Crystal record: NiAuAg3In (P-6m2)

NiAuAg3In was modelled from NiAuCu3In (P-6m2; itself made from Cu2In by substitution) by replacing Cu by Ag.

r2SCAN: meta-GGA DFT (VASP), gave the structure
HSE06: hybrid DFT (VASP), at the r2SCAN geometry
PBEsol: plane-wave DFT (Quantum ESPRESSO), relaxed for itself
PET-OMat-S: machine-learned potential, relaxed for itself

Computing times, on virtual CPUs of a shared Intel Xeon server
Method | k-points | One run
r2SCAN (VASP) | 9×9×7 | not given
r2SCAN (GPAW) | 9×9×7 | 2.1 min on 8 CPUs
PBEsol (Quantum ESPRESSO) | 9×9×7 | not given
LAK (VASP) | 9×9×7 | not given
TM (VASP) | 9×9×7 | not given
HSE06 (VASP) | 8×8×6 | not given
PET-OMat-S | n/a | under 1 s on 1 CPU
One run is the wall time to compute the 6-atom cell from scratch, at fixed geometry with those k-points, plus any analysis of its bands, orbitals and charges, which differs between methods. HSE06 (VASP) takes its exact exchange from every second k-point along each axis.

A machine-learned potential finds that this structure, once disturbed, distorts and gains at least 39 meV per atom. The properties listed below are for a state with no moment on Ni. HSE06 tends to make a metal's bands too wide and its moments too large, so a GGA is often nearer to measurement. The density of states is a broadened average over interpolated bands, and can be 20% or more from the value at the Fermi level itself.

Property | Method and value
Formation energy (eV/atom) | r2SCAN gives 0.040, PBEsol gives 0.031, PET-OMat-S gives 0.030
Volume per atom (Å³) | r2SCAN gives 17.00, PBEsol gives 16.46, PET-OMat-S gives 17.44
Bulk modulus (GPa) | PET-OMat-S gives 99
Density of states at E_F (states/eV per atom) | r2SCAN gives 0.40, HSE06 gives 0.28, PBEsol gives 0.42

It has no band gap in r2SCAN. It has none in HSE06 either.

At 0 K, PET-OMat-S finds it unstable, with imaginary vibration at the zone centre (down to 35i cm⁻¹). In r2SCAN it is unstable against its elements.

Hexagonal, P-6m2 (No. 187), with a = 4.600 Å, c = 5.569 Å
Ni 1e (2/3, 1/3, 0)
Ag 2g (0, 0, 0.246), 1d (1/3, 2/3, 1/2)
In 1c (1/3, 2/3, 0)
Au 1f (2/3, 1/3, 1/2)